Relaxed structures: AlSb

One point defect at a time was put into AlSb: Al-on-Sb antisite (site 1 of 5); Sb vacancy (site 5 of 5); H interstitial. The perfect cell has 30 atoms. Its lattice was held, and the atoms relaxed.

AlSb (P1), relaxed in PBEsol (VASP):
30
Lattice="-1.1388 3.9011 5.7037 1.1388 7.8022 -5.7037 -10.2441 -1.9506 -0.5458" pbc="T T T"
Al -7.305 5.86 -5.236
Al -3.155 5.858 -4.488
Al -9.311 3.899 -4.23
Sb -1.127 7.8 -4.04
Al -8.113 1.942 -2.557
Al -8.113 5.843 -2.557
Sb -6.12 3.88 -2.134
Sb -6.12 7.781 -2.134
Sb -3.735 1.948 -1.639
Sb -3.735 5.849 -1.639
Sb -3.735 9.75 -1.639
Sb -9.91 0.003 -1.333
Sb -9.91 3.905 -1.333
Sb -9.91 7.806 -1.333
Al -1.768 3.899 -1.214
Al -1.768 7.8 -1.214
Al -8.444 1.959 0.467
Al -8.444 5.86 0.467
Sb -6.363 0.021 0.782
Sb -6.363 3.922 0.782
Sb -6.363 7.823 0.782
Al -4.294 1.957 1.216
Al -4.294 5.858 1.216
Al -10.45 -0.002 1.474
Al -10.45 3.899 1.474
Sb -2.266 3.899 1.664
Sb -2.266 7.8 1.664
Al -9.252 1.942 3.146
Sb -7.259 3.88 3.57
Al -2.907 3.899 4.49

A neutral Al-on-Sb antisite (site 1 of 5) in AlSb (P1), 30-atom cell, relaxed in PBEsol (VASP):
30
Lattice="-1.1388 3.9011 5.7037 1.1388 7.8022 -5.7037 -10.2441 -1.9506 -0.5458" pbc="T T T"
Al -7.283 6.078 -5.215
Al -3.097 5.817 -4.473
Al -9.227 3.908 -4.239
Sb -1.063 7.759 -4.035
Al -8.106 1.928 -2.569
Al -8.145 5.848 -2.55
Sb -6.142 7.818 -2.4
Sb -6.098 3.895 -2.144
Sb -3.777 1.969 -1.67
Sb -3.795 5.887 -1.625
Sb -3.759 9.711 -1.633
Sb -10.033 0.035 -1.356
Sb -9.887 3.844 -1.295
Sb -9.902 7.825 -1.337
Al -1.827 3.958 -1.218
Al -1.746 7.785 -1.211
Al -8.41 5.827 0.448
Al -8.396 1.757 0.507
Sb -6.409 7.91 0.674
Al -6.124 -0.006 0.81
Sb -6.403 3.818 0.86
Al -4.23 1.931 1.235
Al -4.355 5.903 1.203
Al -10.524 0.054 1.473
Al -10.395 3.832 1.481
Sb -2.335 3.94 1.646
Sb -2.236 7.792 1.669
Al -9.286 1.969 3.194
Sb -7.312 3.879 3.761
Al -2.954 3.868 4.483

A neutral Sb vacancy (site 5 of 5) in AlSb (P1), 30-atom cell, relaxed in PBEsol (VASP):
29
Lattice="-1.1388 3.9011 5.7037 1.1388 7.8022 -5.7037 -10.2441 -1.9506 -0.5458" pbc="T T T"
Al -7.337 5.866 -5.27
Al -3.32 5.691 -4.532
Al -9.04 3.757 -4.185
Al -8.183 5.896 -2.608
Al -8.062 1.804 -2.495
Sb -6.188 3.903 -2.177
Sb -6.13 7.804 -2.159
Sb -3.716 5.858 -1.679
Sb -3.705 1.976 -1.584
Sb -3.635 9.692 -1.623
Sb -9.944 3.88 -1.382
Sb -10.025 7.808 -1.373
Sb -10.031 -0.015 -1.291
Al -1.782 3.929 -1.194
Al -1.805 7.721 -0.919
Al -8.513 5.763 0.372
Al -8.375 2.025 0.466
Sb -6.456 7.736 0.745
Sb -6.322 -0.005 0.785
Sb -6.372 3.997 0.762
Al -4.44 2.065 1.179
Al -4.251 5.918 1.221
Al -10.236 0.201 1.53
Al -10.489 3.867 1.473
Sb -2.271 3.807 1.6
Sb -2.25 7.947 1.766
Al -9.22 2.044 3.264
Sb -7.139 3.874 3.589
Al -2.901 3.929 4.254

A neutral H interstitial in AlSb (P1), 30-atom cell, relaxed in PBEsol (VASP):
31
Lattice="-1.1388 3.9011 5.7037 1.1388 7.8022 -5.7037 -10.2441 -1.9506 -0.5458" pbc="T T T"
Al -7.194 5.928 -5.266
Al -3.066 5.884 -4.469
Al -9.4 3.704 -4.241
Sb -0.976 7.784 -4.014
H -7.971 4.765 -3.93
Al -7.982 2.012 -2.499
Al -8.041 5.948 -2.475
Sb -5.993 3.98 -2.059
Sb -6.022 7.88 -2.09
Sb -3.656 2.008 -1.622
Sb -3.645 5.933 -1.617
Sb -3.638 9.824 -1.622
Sb -9.841 0.106 -1.372
Sb -9.838 3.994 -1.364
Sb -9.824 7.903 -1.259
Al -1.691 3.964 -1.206
Al -1.663 7.9 -1.215
Al -8.386 1.969 0.457
Al -8.33 5.884 0.495
Sb -6.251 0.051 0.82
Sb -6.316 3.874 0.817
Sb -6.287 7.836 0.815
Al -4.177 1.972 1.238
Al -4.276 5.785 1.228
Al -10.305 0.005 1.485
Al -10.347 3.975 1.455
Sb -2.294 7.704 1.634
Sb -2.138 3.886 1.671
Al -9.188 2.025 3.115
Sb -7.182 3.938 3.623
Al -2.808 3.968 4.493
